Tetragonal LaAu2Cd2 from first principles

This crystal was derived from LaAu2Ag2 (I4/mmm) by replacing Ag by Cd.

The geometry is from PBEsol (420 eV cutoff) under symmetry constraints. Values from the hybrid HSE06 follow a separate relaxation.

Computing times, on virtual CPUs of a shared Intel Xeon server
Method | k-points | One run
PBEsol | 10×10×10 | 77 s on 1 CPU
r2SCAN | 10×10×10 | 2.4 min on 1 CPU
HSE06 | 8×8×8 | 2 min on 8 CPUs
One run is the wall time to compute the 5-atom cell from scratch, at fixed geometry with those k-points, plus any analysis of its bands, orbitals and charges, which differs between methods.

PBEsol: This metal's shear constants change too much with the k-mesh or smearing to give. The plasma energy is the unscreened one, from the bands' slopes on the Fermi surface, which was sampled on a fine grid of its own, and not on the k-mesh. It is not the plasmon's energy, which is shifted by transitions between bands. Among metals that have been measured, Drude fits to optical data mostly come within 10% of such values for simple and noble metals. They are up to about 40% lower for transition metals and their compounds, and lower still for strongly correlated ones. The mean over directions is a root mean square. Spin-orbit coupling can matter with Au: in tests on metals with 5d elements, it lowered the plasma energy by 5% typically and 17% at most. The resistivity is only the part that phonons cause in a perfect, ordered crystal, by the Boltzmann equation with harmonic phonons and no thermal expansion. In tests, half of 74 compounds measured 1.1 to 2 times r2SCAN's value, or 1.2 to 2.1 times PBEsol's, in part from their defects. A quarter measured more, carbides often several times as much, and a few about a third less than was computed. Spin-orbit coupling is left out, and can matter with Au: in tests with Ta, W, Re, Ir and Pt, leaving it out put the resistivity 4 to 36% low. The mean over directions is the inverse of the mean conductivity, and is near a polycrystal's value. HSE06 tends to make a metal's bands too wide and its moments too large, so a GGA is often nearer to measurement.

{"space_group": "I4/mmm (No. 139)", "abc_angstrom": [4.167, 4.167, 13.08], "angles": [90, 90, 90], "sites": [["Cd", "4d", 0, 0.5, 0.25], ["La", "2a", 0, 0, 0], ["Au", "4e", 0, 0, 0.3967]]}

Property | PBEsol | HSE06
Formation energy (eV/atom) | −0.533 | −0.576
Volume per atom (Å³) | 22.71 | 23.68
Resistivity from phonons at 300 K (mean over directions), in μΩ cm | 14.9 | n/a
Drude plasma energy (mean over directions), in eV | 5.68 | n/a

It has no band gap in PBEsol. It has none in HSE06 either.

At 0 K, PBEsol finds no imaginary vibration in a supercell of 320 atoms, though the machine-learned potential PET-OMat-S finds almost no stiffness against one strain.